Relaxed structures: YLuTa2O8

In YLuTa2O8, one Ta atom in 4 (site 1 of 2) was replaced by Mo or Ir. All runs used one cell of 24 atoms, in which the atoms and the lattice relaxed.

Mo substituting for Ta (site 1 of 2) in YLuTa2O8 (C2), 1 in 4, spin-polarized, relaxed in r2SCAN (VASP):
24
Lattice="0.1893 -5.4603 3.8179 0.1893 5.4603 3.8179 -6.9557 0 0.0227" pbc="T T T"
O -6.779 -0.332 1.787
Ta -1.642 1.106 1.927
Lu -5.126 1.436 1.932
O -3.419 -0.355 2.085
O -6.524 -3.167 2.274
O -3.05 2.283 2.254
O -1.905 -2.279 3.417
O -5.373 3.153 3.478
O -4.939 -5.108 3.711
O -1.446 0.361 3.708
Y 0.189 -1.42 3.818
Mo -3.289 -1.129 3.829
Y -3.289 4.011 3.829
Ta 0.189 4.342 3.818
O -1.638 -5.108 3.947
O -5.131 0.361 3.95
O -4.672 -2.279 4.242
O -1.204 3.153 4.18
O -0.053 -3.167 5.384
O -3.527 2.283 5.404
O -3.158 -0.355 5.573
Ta -4.935 1.106 5.731
Lu -1.451 1.436 5.726
O 0.202 -0.332 5.872

Mo substituting for Ta (site 1 of 2) in YLuTa2O8 (C2), 1 in 4, spin-polarized, relaxed in PBEsol (VASP):
24
Lattice="0.1895 -5.4301 3.8141 0.1895 5.4301 3.8141 -6.8923 0 0.0191" pbc="T T T"
O -6.731 -0.324 1.8
Ta -1.628 1.082 1.927
Lu -5.079 1.434 1.93
O -3.373 -0.345 2.066
O -6.463 -3.142 2.276
O -3.022 2.28 2.257
O -1.892 -2.271 3.411
O -5.324 3.129 3.468
O -4.908 -5.088 3.72
O -1.446 0.347 3.72
Y 0.19 -1.421 3.814
Mo -3.257 -1.105 3.824
Y -3.257 3.984 3.824
Ta 0.19 4.34 3.814
O -1.606 -5.088 3.927
O -5.067 0.347 3.928
O -4.621 -2.271 4.236
O -1.19 3.129 4.18
O -0.05 -3.142 5.371
O -3.491 2.28 5.39
O -3.14 -0.345 5.582
Ta -4.886 1.082 5.72
Lu -1.434 1.434 5.717
O 0.218 -0.324 5.848

Ir substituting for Ta (site 1 of 2) in YLuTa2O8 (C2), 1 in 4, spin-polarized, relaxed in r2SCAN (VASP):
24
Lattice="0.2082 -5.443 3.8694 0.2082 5.443 3.8694 -6.8933 0 -0.0141" pbc="T T T"
O -6.742 -0.333 1.794
Ta -1.615 1.075 1.912
Lu -5.049 1.457 1.901
O -3.371 -0.408 1.99
O -6.455 -3.159 2.283
O -3.011 2.239 2.282
O -1.876 -2.243 3.489
O -5.326 3.133 3.487
O -4.914 -5.088 3.757
O -1.51 0.362 3.755
Y 0.208 -1.419 3.869
Ir -3.238 -0.955 3.862
Y -3.238 3.947 3.862
Ta 0.208 4.359 3.869
O -1.562 -5.088 3.967
O -4.967 0.362 3.969
O -4.601 -2.243 4.236
O -1.151 3.133 4.237
O -0.022 -3.159 5.442
O -3.466 2.239 5.443
O -3.106 -0.408 5.734
Ta -4.862 1.075 5.813
Lu -1.428 1.457 5.823
O 0.265 -0.333 5.931

Ir substituting for Ta (site 1 of 2) in YLuTa2O8 (C2), 1 in 4, spin-polarized, relaxed in PBEsol (VASP):
24
Lattice="0.2062 -5.411 3.8651 0.2062 5.411 3.8651 -6.8409 0 -0.0135" pbc="T T T"
O -6.702 -0.327 1.808
Ta -1.606 1.057 1.908
Lu -5.01 1.455 1.901
O -3.328 -0.398 1.976
O -6.41 -3.134 2.289
O -2.99 2.24 2.283
O -1.864 -2.241 3.497
O -5.286 3.106 3.481
O -4.887 -5.067 3.769
O -1.516 0.354 3.761
O -1.541 -5.067 3.948
Y 0.206 -1.419 3.865
Ir -3.214 -0.941 3.858
Y -3.214 3.923 3.858
Ta 0.206 4.347 3.865
O -4.913 0.354 3.955
O -4.565 -2.241 4.219
O -1.143 3.106 4.236
O -0.019 -3.134 5.428
O -3.438 2.24 5.433
O -3.101 -0.398 5.74
Ta -4.822 1.057 5.809
Lu -1.418 1.455 5.816
O 0.274 -0.327 5.909
